Relaxed structures: Y6AlGaC2

One point defect at a time was put into Y6AlGaC2: Y vacancy; Ga-on-Y antisite; Ga interstitial. The perfect cell has 30 atoms. Its lattice was held, and the atoms relaxed.

Y6AlGaC2 (Fm-3m), relaxed in r2SCAN (VASP):
{"group": "Fm-3m", "cell": {"a": 9.743}, "sites": [["Al", "4a", 0, 0, 0], ["C", "8c", 0.25, 0.25, 0.25], ["Ga", "4b", 0, 0, 0.5], ["Y", "24d", 0, 0.25, 0.25]]}

A neutral Y vacancy in Y6AlGaC2 (Fm-3m), 30-atom cell, relaxed in r2SCAN (VASP):
{"group": "Immm", "cell": {"a": 6.889, "b": 6.889, "c": 29.229}, "sites": [["Al", "2a", 0, 0, 0], ["Al", "4i", 0, 0, 0.3338], ["C", "4j", 0, 0.5, 0.0883], ["C", "4j", 0, 0.5, 0.2511], ["C", "4j", 0, 0.5, 0.4171], ["Ga", "2c", 0, 0, 0.5], ["Ga", "4i", 0, 0, 0.1668], ["Y", "2b", 0, 0.5, 0.5], ["Y", "4j", 0, 0.5, 0.1669], ["Y", "4j", 0, 0.5, 0.335], ["Y", "8k", 0.25, 0.25, 0.25], ["Y", "16o", 0.246, 0.2546, 0.08]]}

A neutral Y vacancy in Y6AlGaC2 (Fm-3m), 30-atom cell, relaxed in PBEsol (GPAW):
{"group": "Immm", "cell": {"a": 6.813, "b": 6.813, "c": 28.907}, "sites": [["Al", "2a", 0, 0, 0], ["Al", "4i", 0, 0, 0.334], ["C", "4j", 0, 0.5, 0.0882], ["C", "4j", 0, 0.5, 0.2511], ["C", "4j", 0, 0.5, 0.4169], ["Ga", "2c", 0, 0, 0.5], ["Ga", "4i", 0, 0, 0.1666], ["Y", "2b", 0, 0.5, 0.5], ["Y", "4j", 0, 0.5, 0.167], ["Y", "4j", 0, 0.5, 0.3348], ["Y", "8k", 0.25, 0.25, 0.25], ["Y", "16o", 0.2464, 0.2542, 0.08]]}

A neutral Ga-on-Y antisite in Y6AlGaC2 (Fm-3m), 30-atom cell, relaxed in r2SCAN (VASP):
{"group": "Immm", "cell": {"a": 6.889, "b": 6.889, "c": 29.229}, "sites": [["Al", "2a", 0, 0, 0], ["Al", "4i", 0, 0, 0.3351], ["C", "4j", 0, 0.5, 0.0776], ["C", "4j", 0, 0.5, 0.2483], ["C", "4j", 0, 0.5, 0.4176], ["Ga", "2c", 0, 0, 0.5], ["Ga", "2d", 0, 0.5, 0], ["Ga", "4i", 0, 0, 0.1654], ["Y", "2b", 0, 0.5, 0.5], ["Y", "4j", 0, 0.5, 0.1637], ["Y", "4j", 0, 0.5, 0.3347], ["Y", "8k", 0.25, 0.25, 0.25], ["Y", "16o", 0.2496, 0.2513, 0.078]]}

A neutral Ga-on-Y antisite in Y6AlGaC2 (Fm-3m), 30-atom cell, relaxed in PBEsol (GPAW):
{"group": "Immm", "cell": {"a": 6.813, "b": 6.813, "c": 28.907}, "sites": [["Al", "2a", 0, 0, 0], ["Al", "4i", 0, 0, 0.335], ["C", "4j", 0, 0.5, 0.0786], ["C", "4j", 0, 0.5, 0.2483], ["C", "4j", 0, 0.5, 0.4172], ["Ga", "2c", 0, 0, 0.5], ["Ga", "2d", 0, 0.5, 0], ["Ga", "4i", 0, 0, 0.1655], ["Y", "2b", 0, 0.5, 0.5], ["Y", "4j", 0, 0.5, 0.1637], ["Y", "4j", 0, 0.5, 0.3344], ["Y", "8k", 0.25, 0.25, 0.25], ["Y", "16o", 0.2497, 0.2511, 0.0783]]}
